Relaxed structures: MnNiTi2O6

One point defect at a time was put into MnNiTi2O6: Mn vacancy; H interstitial. The perfect cell has 40 atoms. Its lattice was held, and the atoms relaxed.

MnNiTi2O6 (R3), spin-polarized, relaxed in PBE:
{"group": "R3", "cell": {"a": 5.097, "c": 14.031}, "sites": [["Mn", "3a", 0, 0, 0.2835], ["Ni", "3a", 0, 0, 0.7942], ["O", "9b", 0.0349, 0.3437, 0.06], ["O", "9b", 0.0416, 0.6964, 0.5593], ["Ti", "3a", 0, 0, 0.0012], ["Ti", "3a", 0, 0, 0.496]]}

A neutral Mn vacancy in MnNiTi2O6 (R3), 40-atom cell, spin-polarized, relaxed in PBE:
39
Lattice="4.677 -5.097 -2.9427 -4.677 0 -5.8855 4.677 5.097 -2.9427" pbc="T T T"
O 3.139 0.808 -10.478
Ti 2.32 2.527 -10.267
O 0.814 -3.432 -9.042
O 0.857 1.612 -8.961
O 3.186 -1.885 -8.825
Mn 4.031 -0.006 -8.773
Ti -0.023 -0.014 -8.65
O -1.503 0.902 -7.626
O 5.458 -0.875 -7.531
Ni 1.818 2.536 -7.361
Ni 1.821 -2.54 -7.328
O 0.952 -0.746 -7.344
O 0.852 4.43 -7.334
O 3.154 0.938 -7.231
O 3.191 3.493 -6.077
O 3.174 -1.658 -5.966
Ti 2.317 -5.025 -5.935
Ti 2.226 0.014 -5.886
Ni 6.335 -0.001 -5.898
Ti 9.328 -0.011 -5.879
O 0.814 -3.508 -5.771
O -1.504 -1.993 -5.83
O 0.938 1.633 -5.803
O 5.387 1.87 -5.767
Ti -0.046 -2.383 -4.51
O 0.94 -0.895 -4.514
Ti 0.008 2.438 -4.508
Mn 4.086 2.515 -4.452
O 3.178 -4.269 -4.362
Mn 4.087 -2.509 -4.443
O 3.179 0.788 -4.393
O 5.394 -1.053 -4.333
O -1.506 1.07 -4.219
Ni 1.817 0.013 -2.971
O 3.195 3.476 -2.957
O 0.852 1.836 -2.923
O 3.188 -1.591 -2.803
Ti 2.328 2.479 -1.508
O 0.779 -1.038 -1.369

A neutral H interstitial in MnNiTi2O6 (R3), 40-atom cell, spin-polarized, relaxed in PBE:
41
Lattice="4.677 -5.097 -2.9427 -4.677 0 -5.8855 4.677 5.097 -2.9427" pbc="T T T"
O 3.242 0.971 -10.429
O 0.839 -3.422 -9
O 0.839 1.671 -9.005
Ti 6.935 -0.011 -8.854
O 3.207 -1.947 -8.812
Mn 3.852 -0.096 -8.768
O 5.5 -0.854 -7.55
O -1.491 0.901 -7.557
Ni 1.881 -2.487 -7.423
Ni 1.755 2.569 -7.371
O 0.872 -0.677 -7.323
O 0.838 4.445 -7.308
O 3.174 1.016 -7.219
Ti 4.584 2.66 -7.215
H 0.045 -3.327 -6.59
O 3.199 -1.627 -6.083
O 3.199 3.464 -6.036
O 0.744 -3.388 -5.889
Mn -0.686 0.036 -5.905
Ti 2.286 0.021 -5.876
Ni 6.452 0.03 -5.892
O 5.537 1.879 -5.857
O -1.518 -1.832 -5.827
O 0.862 1.594 -5.778
O 0.842 -0.863 -4.568
O 3.104 -4.387 -4.383
Ti 6.93 -2.572 -4.45
Mn 3.962 -2.537 -4.418
O 3.187 0.676 -4.366
Ti 0.025 2.554 -4.419
Ti 6.938 2.597 -4.403
O 5.541 -0.949 -4.31
O -1.499 0.987 -4.274
Mn 3.975 2.55 -4.34
Ti 4.695 -0.005 -2.954
Ti 4.662 -5.083 -2.938
Ni 1.795 0.004 -2.946
O 0.859 1.86 -2.907
O 3.181 -1.546 -2.809
O 3.166 3.576 -2.798
O 0.825 -0.952 -1.356
